Crystal record: HfPdNi2Si4 (Pm)

The starting structure is that of NiSi (Pnma), with 1/4 of the Ni replaced by Hf and 1/4 of the Ni replaced by Pd in one ordered arrangement.

How was it computed?
PBEsol: plane-wave DFT (VASP), gave the structure
HSE06: hybrid DFT (VASP), at the PBEsol geometry
PET-OMat-S: machine-learned potential, relaxed for itself
r2SCAN: meta-GGA DFT (VASP), relaxed for itself

Computing times, on virtual CPUs of a shared Intel Xeon server
Method | k-points | One run
PBEsol (VASP) | 8×11×7 | 4.6 min on 1 CPU
mBEEF (VASP) | 8×11×7 | 12 min on 2 CPUs
r2SCAN (VASP) | 8×11×7 | 3.1 min on 8 CPUs
HSE06 (VASP) | 6×10×6 | 21 min on 16 CPUs
PET-OMat-S | n/a | under 1 s on 1 CPU
One run is the wall time to compute the 8-atom cell from scratch, at fixed geometry with those k-points, plus any analysis of its bands, orbitals and charges, which differs between methods. HSE06 (VASP) takes its exact exchange from every second k-point along each axis.

A machine-learned potential finds that this structure, once disturbed, distorts and gains at least 18 meV per atom. The properties listed below are for a state with no moment on Ni. HSE06 tends to make a metal's bands too wide and its moments too large, so a GGA is often nearer to measurement. The density of states is a broadened average over interpolated bands, and can be 20% or more from the value at the Fermi level itself. A review of the runs doubts the density of states from r2SCAN (VASP), as this method may have relaxed the cell to another structure than the given one.

Where are the atoms?
The crystal is monoclinic (Pm). Its primitive cell in POSCAR format:
HfPdNi2Si4
1.0
-1.1226 0 -5.1902
0 -3.6627 0
-5.7042 0 0.0025
Si Ni Pd Hf
4 2 1 1
Direct
0.9122 0.5 0.6867
0.1469 0 0.4063
0.3301 0.5 0.9035
0.6287 0 0.0759
0.4135 0.5 0.2859
0.0496 0 0.8397
0.9272 0.5 0.2148
0.5919 0 0.5872

What is known of its stability?
At 0 K, PET-OMat-S finds it unstable, with imaginary vibration in a supercell of 64 atoms (down to 68i cm⁻¹).

What does the calculation predict?
Property | Method and value
Formation energy (eV/atom) | PBEsol gives −0.548, PET-OMat-S gives −0.450, r2SCAN gives −0.437
Volume per atom (Å³) | PBEsol gives 13.56, PET-OMat-S gives 13.98, r2SCAN gives 13.75
Bulk modulus (GPa) | PET-OMat-S gives 141
Density of states at E_F (states/eV per atom) | PBEsol gives 0.43, HSE06 gives 0.32, r2SCAN gives 0.38

It has no band gap in PBEsol. It has none in HSE06 either.